Computed properties of LaNbPO (P4/nmm)

The starting structure is a calculated one from the Open Quantum Materials Database.

Method
We optimised the atoms and lattice with plane-wave r2SCAN in our DFT code, keeping the symmetry. We then ran the hybrid HSE06 (our DFT code) on the result. For comparison we relaxed it with PBEsol (our DFT code) and the machine-learned potential SevenNet-l3i5.

Computing times, on virtual CPUs of a shared AMD EPYC server
Method | k-points | One run
r2SCAN (our DFT code) | 10×10×4 | 58 s on 1 CPU
r2SCAN (VASP) | 10×10×4 | not given
PBEsol (our DFT code) | 10×10×4 | 37 s on 1 CPU
MS0 (VASP) | 10×10×4 | not given
r2SCAN (our DFT code, second run) | 10×10×4 | 1.7 min on 1 CPU
HSE06 (our DFT code) | 10×10×4 | 50 s on 8 CPUs
HISS (our DFT code) | 10×10×4 | 52 s on 8 CPUs
SevenNet-l3i5 | n/a | under 1 s on 1 CPU
PBEsol+DMFT (w2dynamics) | 8×8×4 | not given
One run is the wall time to compute the 8-atom cell from scratch, at fixed geometry with those k-points, plus any analysis of its bands, orbitals and charges, which differs between methods. DMFT's k-points and times are for primitive cells, which can have fewer atoms, and one run covers its bands and all the iterations of its loop.

The formation energy's elemental references include orthorhombic P. HSE06 tends to make a metal's bands too wide and its moments too large, so a GGA is often nearer to measurement. The density of states is a broadened average over interpolated bands, and can be 20% or more from the value at the Fermi level itself.

Structure
The crystal is tetragonal, P4/nmm (No. 129, origin choice 1), with a = 4.047 Å, c = 9.263 Å. Its sites are O 2b (0, 0, 1/2); P 2c (0, 1/2, 0.171); Nb 2a (0, 0, 0); La 2c (1/2, 0, 0.367).

Properties
Formation energy (eV/atom): r2SCAN gives −2.197, PBEsol gives −2.038, SevenNet-l3i5 gives −1.811
Volume per atom (Å³): r2SCAN gives 18.97, PBEsol gives 18.29, SevenNet-l3i5 gives 19.21
Bulk modulus (GPa): PBEsol gives 101, SevenNet-l3i5 gives 74
Density of states at E_F (states/eV per atom): r2SCAN gives 0.45, HSE06 gives 0.34, PBEsol gives 0.47
Highest phonon at Γ (cm⁻¹): PBEsol gives 446, SevenNet-l3i5 gives 412

It has no band gap in r2SCAN, and the states at the Fermi level are mainly Nb d. It has none in HSE06 or HISS either. Dynamical mean-field theory (PBEsol+DMFT in w2dynamics; U = 3.1 eV and J = 0.48 eV on Nb d; a static U of 8 eV on O p and 2 eV on P p; no 4f states) describes the paramagnet at 600 K. Such results depend on U and J, and some true Mott insulators stay metals. The paramagnet is a Fermi liquid. It has a mass enhancement of 1.1 and no large unscreened d moment.

Stability
At 0 K, PBEsol finds no imaginary vibration at the zone centre.